Relaxed structures: CeCu2Si2

The outermost plane of Ce on both faces of a (100) film of CeCu2Si2 was replaced by Y, La or Nd. The film has 20 atoms in its cell. They relaxed, at the in-plane lattice that an earlier step gave it.

A (100) film of CeCu2Si2, about 8 Å thick, relaxed in PBEsol (our DFT code):
20
Lattice="9.7015 0 0 0 4.0319 0 0 0 19.0483" pbc="T T F"
Si 1.211 2.016 6.437
Si 8.49 2.016 6.437
Ce 4.851 2.016 6.549
Cu 2.363 0 6.615
Cu 7.339 0 6.615
Ce 0 0 8.504
Si 3.685 0 8.506
Si 6.016 0 8.506
Cu 2.416 2.016 8.532
Cu 7.286 2.016 8.532
Cu 2.435 0 10.516
Cu 7.267 0 10.516
Si 1.166 2.016 10.542
Ce 4.851 2.016 10.544
Si 8.536 2.016 10.542
Cu 2.488 2.016 12.434
Cu 7.213 2.016 12.434
Ce 0 0 12.499
Si 3.639 0 12.611
Si 6.062 0 12.611

A (100) film of CeCu2Si2, about 8 Å thick, relaxed in r2SCAN (VASP):
20
Lattice="9.7015 0 0 0 4.0319 0 0 0 19.0483" pbc="T T F"
Si 1.206 2.016 6.398
Si 8.496 2.016 6.398
Ce 4.851 2.016 6.495
Cu 2.364 0 6.584
Cu 7.338 0 6.584
Ce 0 0 8.502
Si 3.685 0 8.481
Si 6.017 0 8.481
Cu 2.404 2.016 8.524
Cu 7.298 2.016 8.524
Cu 2.447 0 10.524
Cu 7.254 0 10.524
Ce 4.851 2.016 10.546
Si 1.166 2.016 10.567
Si 8.536 2.016 10.567
Cu 2.487 2.016 12.464
Cu 7.214 2.016 12.464
Ce 0 0 12.553
Si 3.645 0 12.65
Si 6.056 0 12.65

A (100) film of CeCu2Si2, about 8 Å thick, with Y for the outermost Ce, relaxed in PBEsol (our DFT code):
20
Lattice="9.7015 0 0 0 4.0319 0 0 0 19.174" pbc="T T F"
Si 1.207 2.016 6.496
Si 8.494 2.016 6.496
Cu 2.363 0 6.678
Cu 7.338 0 6.678
Y 4.851 2.016 6.729
Ce 0 0 8.56
Si 3.678 0 8.582
Si 6.024 0 8.582
Cu 2.426 2.016 8.584
Cu 7.276 2.016 8.584
Cu 2.425 0 10.59
Cu 7.276 0 10.59
Si 1.173 2.016 10.592
Ce 4.851 2.016 10.614
Si 8.529 2.016 10.592
Y 0 0 12.445
Cu 2.487 2.016 12.496
Cu 7.214 2.016 12.496
Si 3.643 0 12.678
Si 6.058 0 12.678

A (100) film of CeCu2Si2, about 8 Å thick, with Y for the outermost Ce, relaxed in r2SCAN (VASP):
20
Lattice="9.7015 0 0 0 4.0319 0 0 0 19.174" pbc="T T F"
Si 1.205 2.016 6.46
Si 8.496 2.016 6.46
Cu 2.365 0 6.634
Cu 7.337 0 6.634
Y 4.851 2.016 6.673
Si 3.675 0 8.546
Si 6.026 0 8.546
Ce 0 0 8.555
Cu 2.411 2.016 8.584
Cu 7.29 2.016 8.584
Cu 2.44 0 10.59
Cu 7.262 0 10.59
Si 1.175 2.016 10.628
Ce 4.851 2.016 10.619
Si 8.526 2.016 10.628
Y 0 0 12.501
Cu 2.486 2.016 12.54
Cu 7.215 2.016 12.54
Si 3.646 0 12.714
Si 6.056 0 12.714

A (100) film of CeCu2Si2, about 8 Å thick, with La for the outermost Ce, relaxed in PBEsol (our DFT code):
20
Lattice="9.7015 0 0 0 4.0319 0 0 0 19.174" pbc="T T F"
Si 1.199 2.016 6.489
La 4.851 2.016 6.496
Si 8.502 2.016 6.489
Cu 2.331 0 6.69
Cu 7.37 0 6.69
Ce 0 0 8.581
Si 3.679 0 8.572
Si 6.023 0 8.572
Cu 2.412 2.016 8.582
Cu 7.289 2.016 8.582
Cu 2.439 0 10.592
Cu 7.263 0 10.592
Si 1.172 2.016 10.602
Ce 4.851 2.016 10.593
Si 8.529 2.016 10.602
Cu 2.519 2.016 12.484
Cu 7.182 2.016 12.484
La 0 0 12.678
Si 3.652 0 12.685
Si 6.05 0 12.685

A (100) film of CeCu2Si2, about 8 Å thick, with La for the outermost Ce, relaxed in r2SCAN (VASP):
20
Lattice="9.7015 0 0 0 4.0319 0 0 0 19.174" pbc="T T F"
Si 1.194 2.016 6.45
La 4.851 2.016 6.437
Si 8.508 2.016 6.45
Cu 2.329 0 6.656
Cu 7.373 0 6.656
Si 3.678 0 8.545
Si 6.024 0 8.545
Ce 0 0 8.577
Cu 2.4 2.016 8.576
Cu 7.301 2.016 8.576
Cu 2.45 0 10.598
Cu 7.251 0 10.598
Si 1.173 2.016 10.629
Ce 4.851 2.016 10.597
Si 8.529 2.016 10.629
Cu 2.522 2.016 12.518
Cu 7.179 2.016 12.518
La 0 0 12.737
Si 3.657 0 12.724
Si 6.045 0 12.724

A (100) film of CeCu2Si2, about 8 Å thick, with Nd for the outermost Ce, spin-polarized, relaxed in PBEsol (our DFT code):
20
Lattice="9.7015 0 0 0 4.0319 0 0 0 19.174" pbc="T T F"
Si 1.193 2.016 6.491
Si 8.509 2.016 6.491
Nd 4.851 2.016 6.557
Cu 2.327 0 6.705
Cu 7.374 0 6.705
Ce 0 0 8.57
Si 3.683 0 8.581
Si 6.018 0 8.581
Cu 2.422 2.016 8.575
Cu 7.28 2.016 8.575
Cu 2.429 0 10.599
Cu 7.272 0 10.599
Si 1.168 2.016 10.593
Ce 4.851 2.016 10.604
Si 8.534 2.016 10.593
Cu 2.523 2.016 12.469
Cu 7.178 2.016 12.469
Nd 0 0 12.617
Si 3.658 0 12.683
Si 6.044 0 12.683
